Relaxed structures: WMoS3Se

The amount of As in a sheet of WMoS3Se was varied, by putting it in place of one S atom (site 2 of 3) in cells of 36, 24 and 12 atoms. In each cell the atoms and the in-plane lattice relaxed.

A sheet of WMoS3Se, relaxed in r2SCAN:
6
Lattice="3.2141 0 0 0 5.5667 0 0 0 16.323" pbc="T T F"
S 1.607 0.933 6.525
S 0 3.706 6.556
W 0 1.848 8.078
Mo 1.607 4.648 8.084
S 1.607 0.933 9.618
Se 0 3.71 9.79

A sheet of WMoS3Se, relaxed in r2SCAN+rVV10:
6
Lattice="3.2018 0 0 0 5.5455 0 0 0 16.323" pbc="T T F"
S 1.601 0.929 6.523
S 0 3.693 6.553
W 0 1.841 8.078
Mo 1.601 4.63 8.084
S 1.601 0.929 9.622
Se 0 3.696 9.793

A sheet of WMoS3Se, relaxed in HISS:
6
Lattice="3.1751 0 0 0 5.4992 0 0 0 16.323" pbc="T T F"
S 1.588 0.918 6.538
S 0 3.665 6.569
W 0 1.827 8.078
Mo 1.588 4.589 8.085
S 1.588 0.918 9.608
Se 0 3.668 9.774

As substituting for S (site 2 of 3) in a sheet of WMoS3Se, 5.56% As, relaxed in r2SCAN:
36
Lattice="0 -11.1507 0 9.6594 5.5754 0 0 0 16.323" pbc="T T F"
As 1.61 0.922 6.307
S 1.61 -4.641 6.535
S 4.828 -4.64 6.535
S 8.048 -4.641 6.534
S 4.831 0.935 6.534
S 8.051 0.936 6.535
S 0 -7.435 6.563
S 3.22 -7.435 6.563
S 3.223 -1.864 6.563
S 6.443 -1.864 6.567
S 6.437 3.711 6.567
S 9.656 3.711 6.563
W 0.002 -9.295 8.077
Mo 1.61 -6.495 8.091
Mo 4.828 -6.493 8.095
Mo 8.045 -6.497 8.091
W 0.001 -3.724 8.087
W 3.219 -3.724 8.087
W 6.438 -3.727 8.086
Mo 1.61 -0.927 8.084
Mo 4.834 -0.922 8.091
Mo 8.051 -0.917 8.095
W 6.441 1.848 8.086
W 3.218 1.856 8.077
S 1.61 -10.218 9.594
S 1.61 -4.642 9.623
S 4.829 -4.64 9.626
S 8.049 -4.644 9.621
S 4.83 0.931 9.621
S 8.05 0.936 9.626
Se 0.002 -7.432 9.799
Se 3.217 -7.432 9.799
Se 3.225 -1.86 9.798
Se 6.441 -1.86 9.795
Se 6.438 3.715 9.795
Se 9.654 3.715 9.798

As substituting for S (site 2 of 3) in a sheet of WMoS3Se, 5.56% As, relaxed in PBEsol:
36
Lattice="0 -10.9957 0 9.5256 5.4979 0 0 0 16.323" pbc="T T F"
As 1.588 0.908 6.282
S 1.588 -4.582 6.526
S 4.763 -4.579 6.524
S 7.941 -4.579 6.526
S 4.76 0.919 6.526
S 7.938 0.919 6.524
S 0.002 -7.334 6.554
S 3.173 -7.334 6.554
S 0.002 -1.831 6.554
S 3.173 -1.831 6.554
S 6.349 -1.832 6.557
S 6.351 3.666 6.557
W 0.004 -9.17 8.083
Mo 1.588 -6.407 8.09
Mo 4.76 -6.403 8.091
Mo 7.94 -6.404 8.091
W -0.001 -3.673 8.086
W 3.176 -3.673 8.086
W 6.35 -3.675 8.085
Mo 1.588 -0.907 8.09
Mo 4.76 -0.906 8.091
Mo 7.94 -0.905 8.091
W 3.172 1.826 8.083
W 6.351 1.823 8.085
S 1.588 -10.077 9.615
S 1.588 -4.581 9.632
S 4.763 -4.579 9.636
S 7.936 -4.58 9.635
S 4.765 0.918 9.635
S 7.937 0.919 9.636
Se 0 -7.327 9.808
Se 3.175 -7.327 9.808
Se 6.35 -7.328 9.801
Se 3.177 -1.835 9.808
Se 6.35 -1.83 9.801
Se 9.523 3.663 9.808

As substituting for S (site 2 of 3) in a sheet of WMoS3Se, 5.56% As, relaxed in r2SCAN+rVV10:
36
Lattice="0 -11.0964 0 9.6112 5.5482 0 0 0 16.323" pbc="T T F"
As 1.602 0.921 6.298
S 1.602 -4.62 6.53
S 4.805 -4.618 6.529
S 8.009 -4.618 6.529
S 4.806 0.93 6.529
S 8.01 0.931 6.529
S 0 -7.401 6.556
S 3.203 -7.401 6.556
S 0 -1.853 6.558
S 3.204 -1.853 6.558
S 6.408 -1.853 6.561
S 6.407 3.695 6.561
W 0.005 -9.25 8.079
Mo 1.602 -6.466 8.092
Mo 4.804 -6.462 8.094
Mo 8.007 -6.464 8.092
W 0.002 -3.706 8.087
W 3.202 -3.706 8.087
W 6.406 -3.709 8.086
Mo 1.602 -0.922 8.088
Mo 4.808 -0.916 8.092
Mo 8.01 -0.914 8.094
W 3.199 1.846 8.079
W 6.409 1.839 8.086
S 1.602 -10.168 9.604
S 1.602 -4.621 9.629
S 4.805 -4.618 9.632
S 8.008 -4.621 9.628
S 4.807 0.927 9.628
S 8.01 0.93 9.632
Se 0.002 -7.396 9.804
Se 3.202 -7.396 9.804
Se 3.207 -1.852 9.803
Se 6.408 -1.85 9.798
Se 6.407 3.698 9.798
Se 9.608 3.696 9.803

As substituting for S (site 2 of 3) in a sheet of WMoS3Se, 5.56% As, relaxed in HSE06:
36
Lattice="0 -11.0714 0 9.595 5.5357 0 0 0 16.323" pbc="T T F"
As 1.599 0.915 6.326
S 1.599 -4.604 6.545
S 4.796 -4.611 6.543
S 7.991 -4.614 6.54
S 4.803 0.922 6.54
S 7.997 0.925 6.543
S 0.001 -7.378 6.572
S 3.197 -7.378 6.572
S 3.202 -1.847 6.572
S 6.402 -1.849 6.576
S 6.391 3.687 6.576
S 9.591 3.689 6.572
Mo 7.989 -6.452 8.089
Mo 1.599 -6.441 8.088
Mo 4.794 -6.447 8.094
W 3.201 -3.697 8.087
W 6.395 -3.701 8.086
W 9.587 -3.695 8.076
Mo 1.599 -0.923 8.084
Mo 4.805 -0.916 8.089
Mo 7.999 -0.911 8.094
W 3.206 1.84 8.076
W 6.399 1.834 8.086
W 9.592 1.839 8.087
S 1.599 -10.147 9.584
S 1.599 -4.609 9.616
S 4.797 -4.611 9.621
S 7.992 -4.618 9.616
S 4.802 0.918 9.616
S 7.996 0.925 9.621
Se 0.005 -7.374 9.787
Se 3.193 -7.374 9.787
Se 6.394 -7.38 9.786
Se 3.206 -1.842 9.788
Se 6.399 -1.844 9.786
Se 9.588 3.694 9.788

As substituting for S (site 2 of 3) in a sheet of WMoS3Se, 8.33% As, spin-polarized, relaxed in r2SCAN:
24
Lattice="6.4667 5.5914 0 -6.4667 5.5914 0 0 0 16.323" pbc="T T F"
As -4.85 6.51 6.319
S 1.617 6.527 6.544
S -3.23 3.716 6.576
S 0.003 3.729 6.573
S 3.231 3.729 6.573
S -1.618 6.536 6.555
S 4.851 6.536 6.555
S -0.003 9.308 6.576
W 0.019 1.865 8.081
Mo -4.85 4.664 8.084
Mo -1.613 4.664 8.092
Mo 1.617 4.673 8.092
Mo 4.846 4.664 8.092
W 0.011 7.443 8.094
W 3.223 7.443 8.094
W -3.252 7.457 8.081
S -4.85 6.524 9.597
S -1.622 6.529 9.61
S 1.617 6.521 9.626
S 4.856 6.529 9.61
Se -3.228 3.726 9.795
Se 0.003 3.734 9.796
Se 3.23 3.734 9.796
Se -0.005 9.318 9.795

As substituting for S (site 2 of 3) in a sheet of WMoS3Se, 8.33% As, spin-polarized, relaxed in PBEsol:
24
Lattice="6.3462 5.5001 0 -6.3462 5.5001 0 0 0 16.323" pbc="T T F"
As -4.76 6.402 6.273
S -1.61 6.426 6.545
S 1.587 6.406 6.525
S 4.783 6.426 6.545
S -3.176 3.656 6.55
S 0.006 3.67 6.557
S 3.167 3.67 6.557
S 0.003 9.156 6.55
W 0.027 1.851 8.099
Mo -4.76 4.595 8.075
Mo -1.595 4.584 8.089
Mo 1.587 4.584 8.095
Mo 4.768 4.584 8.089
W 0.008 7.318 8.088
W 3.166 7.318 8.088
W -3.2 7.351 8.099
S -4.76 6.412 9.626
S -1.596 6.422 9.631
S 1.587 6.411 9.64
S 4.769 6.422 9.631
Se -3.177 3.663 9.807
Se -0.007 3.683 9.821
Se 3.18 3.683 9.821
Se 0.004 9.163 9.807

As substituting for S (site 2 of 3) in a sheet of WMoS3Se, 8.33% As, spin-polarized, relaxed in r2SCAN+rVV10:
24
Lattice="6.4417 5.5698 0 -6.4417 5.5698 0 0 0 16.323" pbc="T T F"
As -4.831 6.485 6.317
S 1.61 6.502 6.541
S -3.218 3.702 6.572
S 0.003 3.715 6.568
S 3.218 3.715 6.568
S -1.612 6.51 6.553
S 4.832 6.51 6.553
S -0.003 9.272 6.572
W 0.02 1.858 8.082
Mo -4.831 4.646 8.084
Mo -1.607 4.646 8.092
Mo 4.828 4.646 8.092
Mo 1.61 4.654 8.092
W -3.24 7.428 8.082
W 0.011 7.414 8.095
W 3.21 7.414 8.095
S -4.831 6.498 9.602
S -1.616 6.504 9.613
S 1.61 6.495 9.63
S 4.837 6.504 9.613
Se -3.216 3.712 9.798
Se 0.003 3.72 9.798
Se 3.218 3.72 9.798
Se -0.005 9.282 9.798

As substituting for S (site 2 of 3) in a sheet of WMoS3Se, 16.7% As, relaxed in r2SCAN:
12
Lattice="-3.2329 5.5977 0 -3.2329 -5.5977 0 0 0 16.323" pbc="T T F"
As -4.849 0.934 6.324
S -3.233 -1.87 6.585
S -1.616 0.938 6.559
S -3.233 3.728 6.585
W -3.224 -3.739 8.094
Mo -4.849 -0.92 8.104
Mo -1.616 -0.926 8.104
W -3.242 1.859 8.094
S -4.849 0.938 9.612
S -1.616 0.932 9.624
Se -3.228 -1.865 9.809
Se -3.238 3.733 9.809

As substituting for S (site 2 of 3) in a sheet of WMoS3Se, 16.7% As, relaxed in PBEsol:
12
Lattice="-3.166 5.5076 0 -3.166 -5.5076 0 0 0 16.323" pbc="T T F"
As -4.749 0.906 6.271
S -3.163 -1.833 6.567
S -1.583 0.915 6.551
S -3.169 3.674 6.567
W -3.143 -3.675 8.101
Mo -4.749 -0.896 8.104
Mo -1.583 -0.919 8.103
W -3.189 1.833 8.101
S -4.749 0.922 9.646
S -1.583 0.92 9.637
Se -3.167 -1.837 9.827
Se -3.165 3.671 9.827

As substituting for S (site 2 of 3) in a sheet of WMoS3Se, 16.7% As, relaxed in r2SCAN+rVV10:
12
Lattice="-3.2182 5.5731 0 -3.2182 -5.5731 0 0 0 16.323" pbc="T T F"
As -4.827 0.929 6.318
S -3.218 -1.861 6.58
S -1.609 0.934 6.558
S -3.218 3.712 6.58
W -3.206 -3.722 8.095
Mo -4.827 -0.915 8.103
Mo -1.609 -0.924 8.104
W -3.231 1.851 8.095
S -4.827 0.933 9.619
S -1.609 0.928 9.628
Se -3.214 -1.857 9.812
Se -3.223 3.717 9.812
